Relaxed structures: In4GeS3

Films of In4GeS3 with (100) faces were cut to different thicknesses. Each has the bulk's composition, and bare surfaces. Indices refer to the conventional cell of the ordered crystal (Pmmn). The in-plane lattice was held at the bulk's, and all atoms relaxed.

In4GeS3 (Pmmn), relaxed in PBEsol:
{"group": "Pmmn", "origin": 2, "cell": {"a": 5.541, "b": 8.673, "c": 8.505}, "sites": [["Ge", "2a", 0.25, 0.25, 0.8671], ["In", "2a", 0.25, 0.25, 0.1839], ["In", "2b", 0.25, 0.75, 0.1366], ["In", "4e", 0.25, 0.0182, 0.6621], ["S", "2b", 0.25, 0.75, 0.7974], ["S", "4e", 0.25, 0.0014, 0.3567]]}

The (100) surface of In4GeS3 (Pmmn), 5.5 Å film, relaxed in r2SCAN:
16
Lattice="8.6668 0 0 0 8.5846 0 0 0 15.7701" pbc="T T F"
In 0 1.364 5.535
S 2.301 3.201 6.347
S 6.366 3.201 6.347
S 0 6.587 6.429
In 4.333 1.629 6.721
In 2.395 5.743 6.797
In 6.272 5.743 6.797
Ge 4.333 7.528 7.282
Ge 0 1.056 8.488
In 1.939 2.842 8.973
In 6.728 2.842 8.973
In 0 6.955 9.049
S 4.333 1.998 9.341
S 2.032 5.384 9.423
S 6.634 5.384 9.423
In 4.333 7.221 10.235

The (100) surface of In4GeS3 (Pmmn), 5.5 Å film, relaxed in PBEsol:
16
Lattice="8.6734 0 0 0 8.5049 0 0 0 15.7701" pbc="T T F"
In 0 1.325 5.56
S 2.279 3.158 6.352
S 6.394 3.158 6.352
S 0 6.573 6.434
In 4.337 1.635 6.714
In 2.39 5.696 6.799
In 6.283 5.696 6.799
Ge 4.337 7.472 7.285
Ge 0 1.033 8.485
In 1.947 2.809 8.971
In 6.727 2.809 8.971
In 0 6.87 9.056
S 4.337 1.932 9.336
S 2.057 5.347 9.418
S 6.616 5.347 9.418
In 4.337 7.18 10.21

The (100) surface of In4GeS3 (Pmmn), 8.3 Å film, relaxed in r2SCAN:
24
Lattice="8.6668 0 0 0 8.5846 0 0 0 18.5402" pbc="T T F"
In 0 1.203 6.255
S 2.279 3.158 6.356
S 6.388 3.158 6.356
In 4.333 1.704 6.542
S 0 6.622 6.51
In 2.337 5.671 6.592
In 6.33 5.671 6.592
Ge 4.333 7.477 6.595
Ge 0 1.095 9.27
S 4.333 1.787 9.27
In 1.943 2.844 9.27
In 6.724 2.844 9.27
S 2.121 5.431 9.27
S 6.546 5.431 9.27
In 0 6.992 9.27
In 4.333 7.459 9.27
In 2.337 5.671 11.948
In 6.33 5.671 11.948
Ge 4.333 7.477 11.946
In 4.333 1.704 11.998
S 0 6.622 12.03
S 2.279 3.158 12.185
S 6.388 3.158 12.185
In 0 1.203 12.285

The (100) surface of In4GeS3 (Pmmn), 8.3 Å film, relaxed in PBEsol:
24
Lattice="8.6734 0 0 0 8.5049 0 0 0 18.5402" pbc="T T F"
In 0 1.236 6.403
S 2.244 3.08 6.352
S 6.43 3.08 6.352
S 0 6.667 6.503
In 4.337 1.657 6.563
In 2.311 5.611 6.6
In 6.362 5.611 6.6
Ge 4.337 7.378 6.6
Ge 0 1.099 9.27
S 4.337 1.737 9.27
In 1.973 2.832 9.27
In 6.7 2.832 9.27
S 2.113 5.403 9.27
S 6.561 5.403 9.27
In 0 6.936 9.27
In 4.337 7.369 9.27
In 2.311 5.611 11.94
In 6.362 5.611 11.94
Ge 4.337 7.378 11.94
In 4.337 1.657 11.977
S 0 6.667 12.037
In 0 1.236 12.137
S 2.244 3.08 12.188
S 6.43 3.08 12.188

The (100) surface of In4GeS3 (Pmmn), 11.1 Å film, relaxed in r2SCAN:
32
Lattice="8.6668 0 0 0 8.5846 0 0 0 21.3103" pbc="T T F"
In 0 1.23 6.125
S 2.299 3.129 6.354
S 6.368 3.129 6.354
S 0 6.616 6.38
In 4.333 1.602 6.616
In 2.339 5.673 6.636
In 6.328 5.673 6.636
Ge 4.333 7.443 6.655
In 2.014 2.896 9.103
In 6.653 2.896 9.103
In 0 7.021 9.058
Ge 0 1.152 9.246
S 4.333 1.705 9.232
S 2.156 5.5 9.27
S 6.511 5.5 9.27
In 4.333 7.372 9.369
In 0 1.212 11.942
S 2.177 3.085 12.041
S 6.49 3.085 12.041
S 0 6.879 12.078
Ge 4.333 7.432 12.065
In 2.32 5.689 12.207
In 6.347 5.689 12.207
In 4.333 1.563 12.252
Ge 0 1.142 14.655
In 1.995 2.912 14.674
In 6.672 2.912 14.674
In 0 6.982 14.694
S 4.333 1.969 14.931
S 2.035 5.456 14.956
S 6.632 5.456 14.956
In 4.333 7.354 15.185

The (100) surface of In4GeS3 (Pmmn), 11.1 Å film, relaxed in PBEsol:
32
Lattice="8.6734 0 0 0 8.5049 0 0 0 21.3103" pbc="T T F"
In 0 1.21 6.389
S 2.279 3.068 6.415
S 6.394 3.068 6.415
S 0 6.643 6.437
Ge 4.337 7.333 6.531
In 4.337 1.565 6.654
In 2.319 5.609 6.676
In 6.355 5.609 6.676
In 2.033 2.845 9.129
In 6.64 2.845 9.129
In 0 6.977 9.086
In 4.337 7.281 9.23
S 4.337 1.642 9.278
S 2.1 5.443 9.304
S 6.573 5.443 9.304
Ge 0 1.152 9.415
Ge 4.337 7.353 11.896
S 2.236 3.062 12.006
S 6.437 3.062 12.006
S 0 6.862 12.032
In 0 1.224 12.081
In 4.337 1.528 12.225
In 2.304 5.66 12.182
In 6.37 5.66 12.182
In 2.018 2.896 14.634
In 6.656 2.896 14.634
In 0 6.94 14.656
Ge 0 1.172 14.78
S 4.337 1.862 14.873
S 2.058 5.437 14.895
S 6.616 5.437 14.895
In 4.337 7.295 14.921

The (100) surface of In4GeS3 (Pmmn), 13.9 Å film, relaxed in r2SCAN:
40
Lattice="8.6668 0 0 0 8.5846 0 0 0 24.0804" pbc="T T F"
Ge 4.333 7.411 6.244
In 0 1.246 6.276
S 2.265 3.139 6.442
S 6.402 3.139 6.442
S 0 6.639 6.519
In 4.333 1.595 6.583
In 2.358 5.678 6.629
In 6.308 5.678 6.629
In 4.333 7.393 9.136
In 2 2.889 9.156
In 6.666 2.889 9.156
In 0 7.02 9.154
S 4.333 1.743 9.298
S 2.142 5.491 9.319
S 6.525 5.491 9.319
Ge 0 1.142 9.365
In 0 1.269 12.04
In 4.333 1.581 12.04
S 2.191 3.084 12.04
S 6.476 3.084 12.04
In 2.301 5.699 12.04
In 6.366 5.699 12.04
S 0 6.875 12.04
Ge 4.333 7.434 12.04
Ge 0 1.142 14.715
S 4.333 1.743 14.782
S 2.142 5.491 14.762
S 6.525 5.491 14.762
In 2 2.889 14.924
In 6.666 2.889 14.924
In 0 7.02 14.926
In 4.333 7.393 14.944
In 4.333 1.595 17.497
In 2.358 5.678 17.451
In 6.308 5.678 17.451
S 2.265 3.139 17.639
S 6.402 3.139 17.639
S 0 6.639 17.561
In 0 1.246 17.805
Ge 4.333 7.411 17.837

The (100) surface of In4GeS3 (Pmmn), 13.9 Å film, relaxed in PBEsol:
40
Lattice="8.6734 0 0 0 8.5049 0 0 0 24.0804" pbc="T T F"
Ge 4.337 7.35 6.265
In 0 1.217 6.414
S 2.262 3.089 6.467
S 6.412 3.089 6.467
S 0 6.621 6.531
In 4.337 1.582 6.635
In 2.352 5.63 6.663
In 6.321 5.63 6.663
In 4.337 7.316 9.142
In 2.009 2.86 9.176
In 6.664 2.86 9.176
In 0 6.952 9.168
S 4.337 1.703 9.322
S 2.141 5.455 9.335
S 6.533 5.455 9.335
Ge 0 1.133 9.394
In 0 1.261 12.04
In 4.337 1.571 12.04
S 2.184 3.043 12.04
S 6.489 3.043 12.04
In 2.289 5.649 12.04
In 6.384 5.649 12.04
S 0 6.837 12.04
Ge 4.337 7.354 12.04
Ge 0 1.133 14.686
S 2.141 5.455 14.745
S 6.533 5.455 14.745
S 4.337 1.703 14.758
In 2.009 2.86 14.905
In 6.664 2.86 14.905
In 0 6.952 14.912
In 4.337 7.316 14.939
In 4.337 1.582 17.446
In 2.352 5.63 17.418
In 6.321 5.63 17.418
S 0 6.621 17.549
S 2.262 3.089 17.613
S 6.412 3.089 17.613
In 0 1.217 17.667
Ge 4.337 7.35 17.815
